Relaxed structures: Ag2SO4

In Ag2SO4, every Ag atom was replaced by Na or Au. Each began in the structure of Ag2SO4, and the atoms and the lattice relaxed within its symmetry.

Ag2SO4 (Fddd), relaxed in PBE+D3(BJ) (VASP):
{"group": "Fddd", "origin": 2, "cell": {"a": 5.564, "b": 11.121, "c": 12.504}, "sites": [["Ag", "16f", 0.125, 0.3239, 0.625], ["O", "32h", 0.0277, 0.2961, 0.4443], ["S", "8a", 0.125, 0.125, 0.125]]}

Ag2SO4 (Fddd), relaxed in r2SCAN+D4 (our DFT code):
{"group": "Fddd", "origin": 2, "cell": {"a": 5.534, "b": 10.862, "c": 12.547}, "sites": [["Ag", "16f", 0.125, 0.3235, 0.625], ["O", "32h", 0.0275, 0.2949, 0.4436], ["S", "8a", 0.125, 0.125, 0.125]]}

Na2SO4 (Fddd), relaxed in PBE+D3(BJ) (VASP):
{"group": "Fddd", "origin": 2, "cell": {"a": 5.856, "b": 9.745, "c": 12.31}, "sites": [["Na", "16f", 0.125, 0.3088, 0.625], ["O", "32h", 0.0221, 0.2846, 0.4435], ["S", "8a", 0.125, 0.125, 0.125]]}

Au2SO4 (Fddd), relaxed in r2SCAN+D4 (our DFT code):
{"group": "Fddd", "origin": 2, "cell": {"a": 4.975, "b": 11.431, "c": 15.911}, "sites": [["Au", "16g", 0.125, 0.125, 0.3301], ["O", "32h", 0.0454, 0.3021, 0.931], ["S", "8b", 0.125, 0.125, 0.625]]}

Au2SO4 (Fddd), held on the lattice of Ag2SO4, relaxed in PBE+D3(BJ) (VASP):
{"group": "Fddd", "origin": 2, "cell": {"a": 5.564, "b": 11.117, "c": 12.505}, "sites": [["Au", "16f", 0.125, 0.3265, 0.625], ["O", "32h", 0.0275, 0.298, 0.4464], ["S", "8a", 0.125, 0.125, 0.125]]}

Au2SO4 (Fddd), held on the lattice of Ag2SO4, relaxed in r2SCAN+D4 (our DFT code):
{"group": "Fddd", "origin": 2, "cell": {"a": 5.534, "b": 10.864, "c": 12.546}, "sites": [["Au", "16f", 0.125, 0.3237, 0.625], ["O", "32h", 0.027, 0.2969, 0.4456], ["S", "8a", 0.125, 0.125, 0.125]]}
